Relaxed structures: InGa4Al3N8

One point defect at a time was put into InGa4Al3N8: N vacancy (site 2 of 8); Al vacancy (site 2 of 3); Al-on-Ga antisite (site 4 of 4). The perfect cell has 32 atoms. Its lattice was held, and the atoms relaxed.

InGa4Al3N8 (Cm), relaxed in HSE06:
{"group": "Cm", "cell": {"a": 11.737, "b": 3.192, "c": 11.087, "beta": 118.0}, "sites": [["Al", "2a", 0.0026, 0, 0.8353], ["Al", "2a", 0.2449, 0.5, 0.0348], ["Al", "2a", 0.2529, 0, 0.7948], ["Ga", "2a", 0.006, 0.5, 0.594], ["Ga", "2a", 0.2448, 0, 0.2863], ["Ga", "2a", 0.2596, 0.5, 0.551], ["Ga", "2a", 0.496, 0, 0.0727], ["In", "2a", 0.4988, 0.5, 0.334], ["N", "2a", 0.0587, 0, 0.1828], ["N", "2a", 0.0604, 0.5, 0.9393], ["N", "2a", 0.0671, 0, 0.7078], ["N", "2a", 0.0751, 0.5, 0.4692], ["N", "2a", 0.2955, 0.5, 0.2243], ["N", "2a", 0.3052, 0, 0.9857], ["N", "2a", 0.3153, 0, 0.4889], ["N", "2a", 0.3171, 0.5, 0.749]]}

InGa4Al3N8 (Cm), relaxed in PBEsol:
{"group": "Cm", "cell": {"a": 11.759, "b": 3.193, "c": 11.093, "beta": 117.97}, "sites": [["Al", "2a", 0.0024, 0, 0.8353], ["Al", "2a", 0.2451, 0.5, 0.0349], ["Al", "2a", 0.2529, 0, 0.7943], ["Ga", "2a", 0.0058, 0.5, 0.5939], ["Ga", "2a", 0.2447, 0, 0.2869], ["Ga", "2a", 0.2596, 0.5, 0.5507], ["Ga", "2a", 0.4958, 0, 0.0726], ["In", "2a", 0.4984, 0.5, 0.3338], ["N", "2a", 0.0589, 0, 0.1827], ["N", "2a", 0.0606, 0.5, 0.9395], ["N", "2a", 0.0673, 0, 0.7078], ["N", "2a", 0.0755, 0.5, 0.4695], ["N", "2a", 0.2952, 0.5, 0.2246], ["N", "2a", 0.3052, 0, 0.9856], ["N", "2a", 0.3156, 0, 0.4891], ["N", "2a", 0.3171, 0.5, 0.7487]]}

A neutral N vacancy (site 2 of 8) in InGa4Al3N8 (Cm), 32-atom cell, spin-polarized, relaxed in HSE06:
31
Lattice="-5.8684 1.596 0.0088 0 6.3839 0 -0.6776 -1.596 -9.788" pbc="T T T"
Al -3.874 4.793 -9.459
Al -3.892 1.578 -9.415
Ga -1.118 -0.008 -9.075
Ga -1.124 3.197 -9.081
N -0.929 1.595 -8.017
N -0.941 4.786 -8.003
N -4.237 1.586 -7.566
N -4.233 4.802 -7.605
Ga -5.144 3.203 -6.997
Ga -5.163 6.381 -6.971
In -2.397 1.576 -6.5
In -2.419 4.808 -6.505
N -2.215 3.197 -5.207
N -2.147 -0.006 -5.138
N -5.349 3.236 -5.041
N -5.342 6.376 -4.997
Ga -0.479 3.204 -4.404
Ga -0.38 0.032 -4.296
Ga -3.682 3.19 -4
Ga -3.654 6.368 -3.975
N -3.504 1.592 -2.882
N -3.601 4.766 -2.858
N -0.877 3.203 -2.45
Al -1.858 1.589 -1.97
Al -1.936 4.764 -1.945
Al -4.961 1.603 -1.693
Al -5.022 4.787 -1.621
N -4.883 3.172 -0.621
N -4.884 6.405 -0.633
N -2.238 1.606 -0.116
N -2.268 4.759 -0.089

A neutral N vacancy (site 2 of 8) in InGa4Al3N8 (Cm), 32-atom cell, spin-polarized, relaxed in PBEsol:
31
Lattice="-5.8796 1.5967 0.0047 0 6.3869 0 -0.6857 -1.5967 -9.7967" pbc="T T T"
Al -3.882 4.798 -9.467
Al -3.893 1.589 -9.433
Ga -1.125 -0.005 -9.08
Ga -1.129 3.2 -9.084
N -0.936 1.598 -8.021
N -0.946 4.79 -8.009
N -4.254 1.593 -7.58
N -4.253 4.799 -7.611
Ga -5.168 3.2 -6.992
Ga -5.178 6.386 -6.979
In -2.415 1.576 -6.508
In -2.434 4.809 -6.512
N -2.23 3.196 -5.208
N -2.164 -0.006 -5.14
N -5.381 3.218 -5.027
N -5.364 6.376 -5.002
Ga -0.488 3.2 -4.415
Ga -0.414 0.011 -4.285
Ga -3.706 3.192 -4.005
Ga -3.678 6.371 -3.986
N -3.534 1.589 -2.884
N -3.591 4.773 -2.862
N -0.862 3.203 -2.462
Al -1.861 1.619 -1.993
Al -1.904 4.757 -1.985
Al -4.977 1.601 -1.677
Al -5.019 4.79 -1.624
N -4.883 3.179 -0.614
N -4.886 6.404 -0.623
N -2.232 1.606 -0.13
N -2.25 4.781 -0.12

A neutral N vacancy (site 2 of 8) in InGa4Al3N8 (Cm), 32-atom cell, spin-polarized, relaxed in r2SCAN:
31
Lattice="-5.8758 1.5958 0.0044 0 6.3833 0 -0.6858 -1.5958 -9.8007" pbc="T T T"
Al -3.885 4.793 -9.475
Al -3.904 1.577 -9.431
Ga -1.128 -0.008 -9.087
Ga -1.134 3.197 -9.094
N -0.931 1.595 -8.03
N -0.945 4.785 -8.016
N -4.252 1.587 -7.581
N -4.248 4.801 -7.622
Ga -5.157 3.202 -7.005
Ga -5.177 6.38 -6.982
In -2.407 1.574 -6.51
In -2.431 4.809 -6.515
N -2.217 3.196 -5.21
N -2.15 -0.006 -5.139
N -5.358 3.233 -5.047
N -5.351 6.379 -5.007
Ga -0.48 3.204 -4.411
Ga -0.386 0.031 -4.288
Ga -3.69 3.191 -4.009
Ga -3.663 6.367 -3.984
N -3.514 1.592 -2.887
N -3.605 4.766 -2.863
N -0.88 3.201 -2.454
Al -1.865 1.59 -1.979
Al -1.937 4.763 -1.953
Al -4.97 1.602 -1.698
Al -5.031 4.788 -1.629
N -4.888 3.174 -0.626
N -4.888 6.403 -0.637
N -2.239 1.606 -0.122
N -2.271 4.759 -0.095

A neutral Al vacancy (site 2 of 3) in InGa4Al3N8 (Cm), 32-atom cell, spin-polarized, relaxed in HSE06:
31
Lattice="-5.8684 1.596 0.0088 0 6.3839 0 -0.6776 -1.596 -9.788" pbc="T T T"
Al -3.902 4.791 -9.425
Ga -1.117 3.219 -9.098
Ga -1.123 -0.025 -9.041
N -0.942 1.608 -8.032
N -0.911 4.776 -7.963
N -4.245 4.785 -7.573
N -4.324 1.6 -7.228
Ga -5.206 3.254 -6.961
Ga -5.189 6.321 -6.928
In -2.374 1.604 -6.527
In -2.428 4.778 -6.522
N -2.217 -0.004 -5.219
N -2.222 3.195 -5.189
N -5.387 3.21 -4.988
N -5.369 6.363 -4.97
Ga -0.473 -0.005 -4.43
Ga -0.497 3.195 -4.369
Ga -3.684 3.19 -3.967
Ga -3.663 6.384 -3.979
N -3.54 1.593 -2.864
N -3.557 4.789 -2.863
N -0.809 -0.009 -2.537
N -0.853 3.201 -2.45
Al -1.806 1.572 -2.017
Al -1.828 4.812 -2.025
Al -4.975 1.552 -1.648
Al -4.977 4.829 -1.627
N -5.074 3.186 -0.722
N -4.847 6.387 -0.591
N -2.099 1.369 -0.191
N -2.105 5.026 -0.203

A neutral Al vacancy (site 2 of 3) in InGa4Al3N8 (Cm), 32-atom cell, spin-polarized, relaxed in PBEsol:
31
Lattice="-5.8796 1.5967 0.0047 0 6.3869 0 -0.6857 -1.5967 -9.7967" pbc="T T T"
Al -3.925 4.788 -9.418
Ga -1.107 -0.024 -9.055
Ga -1.13 3.214 -9.099
N -0.955 1.608 -8.029
N -0.924 4.775 -7.968
N -4.273 4.785 -7.568
N -4.345 1.6 -7.312
Ga -5.216 3.229 -6.971
Ga -5.196 6.349 -6.945
In -2.432 1.604 -6.556
In -2.444 4.782 -6.527
N -2.223 0.003 -5.218
N -2.229 3.19 -5.194
N -5.396 3.21 -4.987
N -5.385 6.371 -4.974
Ga -0.474 -0.001 -4.435
Ga -0.497 3.195 -4.382
Ga -3.696 3.189 -3.971
Ga -3.679 6.392 -3.983
N -3.541 1.594 -2.863
N -3.565 4.794 -2.871
N -0.812 -0.01 -2.537
N -0.851 3.206 -2.46
Al -1.798 1.58 -2.022
Al -1.832 4.811 -2.038
Al -4.98 1.569 -1.636
Al -4.983 4.816 -1.617
N -5.071 3.189 -0.712
N -4.86 6.39 -0.587
N -2.095 1.357 -0.187
N -2.1 5.037 -0.208

A neutral Al vacancy (site 2 of 3) in InGa4Al3N8 (Cm), 32-atom cell, spin-polarized, relaxed in r2SCAN:
31
Lattice="-5.8758 1.5958 0.0044 0 6.3833 0 -0.6858 -1.5958 -9.8007" pbc="T T T"
Al -3.912 4.788 -9.439
Ga -1.125 -0.022 -9.054
Ga -1.128 3.215 -9.111
N -0.943 1.61 -8.042
N -0.918 4.773 -7.979
N -4.263 4.785 -7.588
N -4.341 1.599 -7.255
Ga -5.216 3.249 -6.972
Ga -5.202 6.325 -6.945
In -2.393 1.603 -6.543
In -2.439 4.78 -6.531
N -2.221 -0.002 -5.219
N -2.227 3.193 -5.193
N -5.395 3.21 -4.994
N -5.38 6.363 -4.98
Ga -0.477 -0.004 -4.432
Ga -0.502 3.195 -4.377
Ga -3.691 3.189 -3.975
Ga -3.673 6.384 -3.987
N -3.545 1.592 -2.867
N -3.564 4.789 -2.869
N -0.814 -0.009 -2.533
N -0.851 3.201 -2.456
Al -1.81 1.578 -2.022
Al -1.835 4.806 -2.034
Al -4.981 1.556 -1.649
Al -4.983 4.825 -1.629
N -5.079 3.186 -0.721
N -4.852 6.386 -0.594
N -2.099 1.373 -0.192
N -2.107 5.02 -0.209

A neutral Al-on-Ga antisite (site 4 of 4) in InGa4Al3N8 (Cm), 32-atom cell, relaxed in HSE06:
32
Lattice="-5.8684 1.596 0.0088 0 6.3839 0 -0.6776 -1.596 -9.788" pbc="T T T"
Al -3.85 1.59 -9.438
Al -3.84 4.794 -9.441
Al -1.095 0 -9.071
Ga -1.101 3.192 -9.076
N -0.942 1.563 -8.028
N -0.948 4.821 -8.026
N -4.24 1.595 -7.583
N -4.253 4.789 -7.589
Ga -5.168 3.188 -6.987
Ga -5.171 6.387 -6.984
In -2.418 1.592 -6.524
In -2.428 4.792 -6.525
N -2.237 -0.001 -5.192
N -2.231 3.193 -5.203
N -5.385 3.191 -5.001
N -5.385 6.385 -4.997
Ga -0.493 0 -4.397
Ga -0.49 3.192 -4.398
Ga -3.69 3.19 -3.974
Ga -3.693 6.386 -3.964
N -3.566 4.783 -2.852
N -3.561 1.601 -2.844
N -0.843 -0.001 -2.457
N -0.842 3.193 -2.457
Al -1.826 1.596 -1.995
Al -1.834 4.787 -2.005
Al -4.986 1.601 -1.596
Al -4.982 4.784 -1.595
N -4.874 3.19 -0.553
N -4.837 6.386 -0.585
N -2.168 1.599 -0.113
N -2.218 4.785 -0.137

A neutral Al-on-Ga antisite (site 4 of 4) in InGa4Al3N8 (Cm), 32-atom cell, relaxed in PBEsol:
32
Lattice="-5.8796 1.5967 0.0047 0 6.3869 0 -0.6857 -1.5967 -9.7967" pbc="T T T"
Al -3.864 1.591 -9.45
Al -3.855 4.796 -9.451
Al -1.106 0 -9.079
Ga -1.111 3.193 -9.082
N -0.948 1.564 -8.034
N -0.952 4.822 -8.032
N -4.26 1.596 -7.592
N -4.271 4.791 -7.595
Ga -5.185 3.191 -6.991
Ga -5.188 6.39 -6.988
In -2.433 1.593 -6.534
In -2.441 4.794 -6.534
N -2.241 0 -5.195
N -2.235 3.194 -5.206
N -5.396 3.192 -5.006
N -5.397 6.388 -5.004
Ga -0.497 0 -4.403
Ga -0.493 3.194 -4.403
Ga -3.699 3.192 -3.982
Ga -3.704 6.388 -3.973
N -3.568 1.601 -2.851
N -3.572 4.786 -2.858
N -0.846 0 -2.461
N -0.841 3.194 -2.462
Al -1.831 1.598 -2.001
Al -1.837 4.789 -2.013
Al -4.998 1.601 -1.603
Al -4.992 4.786 -1.6
N -4.884 3.191 -0.556
N -4.846 6.39 -0.587
N -2.173 1.598 -0.114
N -2.219 4.788 -0.14

A neutral Al-on-Ga antisite (site 4 of 4) in InGa4Al3N8 (Cm), 32-atom cell, relaxed in r2SCAN:
32
Lattice="-5.8758 1.5958 0.0044 0 6.3833 0 -0.6858 -1.5958 -9.8007" pbc="T T T"
Al -3.862 1.59 -9.457
Al -3.853 4.793 -9.458
Al -1.105 0 -9.085
Ga -1.11 3.191 -9.088
N -0.946 1.561 -8.041
N -0.951 4.822 -8.039
N -4.254 1.594 -7.602
N -4.267 4.789 -7.605
Ga -5.181 3.188 -7
Ga -5.185 6.387 -6.996
In -2.428 1.592 -6.534
In -2.438 4.791 -6.534
N -2.24 -0.001 -5.193
N -2.234 3.192 -5.204
N -5.394 3.191 -5.01
N -5.394 6.384 -5.007
Ga -0.497 0 -4.401
Ga -0.493 3.192 -4.402
Ga -3.698 3.19 -3.98
Ga -3.702 6.385 -3.971
N -3.571 4.783 -2.855
N -3.567 1.6 -2.848
N -0.846 0 -2.458
N -0.842 3.192 -2.458
Al -1.832 1.598 -2.001
Al -1.838 4.786 -2.011
Al -4.995 1.6 -1.603
Al -4.99 4.783 -1.6
N -4.881 3.189 -0.557
N -4.842 6.387 -0.589
N -2.171 1.598 -0.117
N -2.219 4.786 -0.143
